Relaxed structures: MgSn3O4

In MgSn3O4, every Mg atom was replaced by Cu, Zn or Cd. Each began in the structure of MgSn3O4, and the atoms and the lattice relaxed within its symmetry.

CdSn3O4 (P4mm), held on the lattice of MgSn3O4, relaxed in rev-vdW-DF2 (VASP):
{"group": "P4mm", "cell": {"a": 3.87, "c": 9.575}, "sites": [["Cd", "1a", 0, 0, 0.6077], ["O", "2c", 0, 0.5, 0.4973], ["O", "2c", 0, 0.5, 0.9983], ["Sn", "1a", 0, 0, 0.1276], ["Sn", "1b", 0.5, 0.5, 0.3889], ["Sn", "1b", 0.5, 0.5, 0.8846]]}
